Sr2Zr2Sb2OF2 (I4/mmm)

The starting structure is a calculated one from the Open Quantum Materials Database.

The geometry is from r2SCAN (our DFT code, 500 eV cutoff) under symmetry constraints. Values from PBEsol (our DFT code) and the machine-learned potential SevenNet-0 follow a separate relaxation.

Computing times, on virtual CPUs of a shared AMD EPYC server
Method | k-points | One run
r2SCAN (our DFT code) | 8×8×8 | 98 s on 1 CPU
r2SCAN (VASP) | 8×8×8 | not given
PBEsol (our DFT code) | 8×8×8 | 58 s on 1 CPU
r2SCAN (our DFT code, second run) | 8×8×8 | 69 s on 1 CPU
HSE06 (our DFT code) | 8×8×8 | 2.7 min on 12 CPUs
SevenNet-0 | n/a | under 1 s on 1 CPU
One run is the wall time to compute the 9-atom cell from scratch, at fixed geometry with those k-points, plus any analysis of its bands, orbitals and charges, which differs between methods.

The density of states is a broadened average over interpolated bands, and can be 20% or more from the value at the Fermi level itself.

The crystal is tetragonal (I4/mmm). Its primitive cell in fractional coordinates:
a, b, c = 4.35, 4.35, 10.696 Å; α, β, γ = 101.73°, 78.27°, 90°
O 0 0 0
F 0.75 0.75 0.5
F 0.25 0.25 0.5
Sr 0.188 0.812 0.6241
Sr 0.812 0.188 0.3759
Zr 0.5 0 0
Zr 0 0.5 0
Sb 0.3972 0.6028 0.2056
Sb 0.6028 0.3972 0.7944

At 0 K, PBEsol finds no imaginary vibration at the zone centre.

Formation energy (eV/atom): r2SCAN gives −2.532, PBEsol gives −2.338, SevenNet-0 gives −2.240
Volume per atom (Å³): r2SCAN gives 21.54, PBEsol gives 20.88, SevenNet-0 gives 21.25
Bulk modulus (GPa): PBEsol gives 69, SevenNet-0 gives 75
Density of states at E_F (states/eV per atom): r2SCAN gives 0.32, PBEsol gives 0.33
Shear modulus (GPa): PBEsol gives 30, SevenNet-0 gives 32
Debye temperature from elasticity (K): PBEsol gives 275, SevenNet-0 gives 285
Highest phonon at Γ (cm⁻¹): PBEsol gives 504, SevenNet-0 gives 279

It has no band gap in r2SCAN, and the states at the Fermi level are mainly Zr d. It has none in HSE06 either.